Relaxed structures: AgCuF6

In AgCuF6, every F atom was replaced by Cl or Br. Each began in the structure of AgCuF6, and the atoms and the lattice relaxed within its symmetry.

AgCuF6 (P312), relaxed in PBEsol (VASP):
{"group": "P312", "cell": {"a": 4.868, "c": 4.676}, "sites": [["Ag", "1a", 0, 0, 0], ["Cu", "1d", "1/3", "2/3", 0.5], ["F", "6l", 0.0238, 0.3473, 0.2612]]}

AgCuF6 (P312), relaxed in vdW-DF2 (VASP):
{"group": "P312", "cell": {"a": 4.991, "c": 4.827}, "sites": [["Ag", "1a", 0, 0, 0], ["Cu", "1d", "1/3", "2/3", 0.5], ["F", "6l", 0.0209, 0.3503, 0.2635]]}

AgCuF6 (P312), relaxed in LDA (SIESTA):
{"group": "P312", "cell": {"a": 4.725, "c": 4.65}, "sites": [["Ag", "1a", 0, 0, 0], ["Cu", "1d", "1/3", "2/3", 0.5], ["F", "6l", 0.012, 0.349, 0.2631]]}

AgCuCl6 (P312), unstable to distortion according to a learned potential, relaxed in PBEsol (VASP):
{"group": "P312", "cell": {"a": 5.829, "c": 5.547}, "sites": [["Ag", "1a", 0, 0, 0], ["Cl", "6l", 0.0037, 0.3469, 0.2587], ["Cu", "1d", "1/3", "2/3", 0.5]]}

AgCuCl6 (P312), unstable to distortion according to a learned potential, relaxed in vdW-DF2 (VASP):
{"group": "P312", "cell": {"a": 6.093, "c": 5.811}, "sites": [["Ag", "1a", 0, 0, 0], ["Cl", "6l", 0.0007, 0.3497, 0.2601], ["Cu", "1d", "1/3", "2/3", 0.5]]}

AgCuCl6 (P312), unstable to distortion according to a learned potential, relaxed in LDA (SIESTA):
{"group": "P312", "cell": {"a": 5.673, "c": 5.579}, "sites": [["Ag", "1a", 0, 0, 0], ["Cl", "6l", 0.36, 0.0112, 0.2585], ["Cu", "1d", "1/3", "2/3", 0.5]]}

AgCuBr6 (P312), unstable to distortion according to a learned potential, relaxed in PBEsol (VASP):
{"group": "P312", "cell": {"a": 6.008, "c": 6.173}, "sites": [["Ag", "1a", 0, 0, 0], ["Br", "6l", 0.3576, 0.0089, 0.2581], ["Cu", "1d", "1/3", "2/3", 0.5]]}

AgCuBr6 (P312), unstable to distortion according to a learned potential, relaxed in vdW-DF2 (VASP):
{"group": "P312", "cell": {"a": 6.404, "c": 6.465}, "sites": [["Ag", "1a", 0, 0, 0], ["Br", "6l", 0.3577, 0.0072, 0.2589], ["Cu", "1d", "1/3", "2/3", 0.5]]}

AgCuBr6 (P312), unstable to distortion according to a learned potential, relaxed in LDA (SIESTA) (doubtful: it relaxed to a cell whose proportions differ from the given one's by over 8%):
{"group": "P312", "cell": {"a": 5.899, "c": 6.205}, "sites": [["Ag", "1a", 0, 0, 0], ["Br", "6l", 0.3653, 0.0158, 0.257], ["Cu", "1d", "1/3", "2/3", 0.5]]}
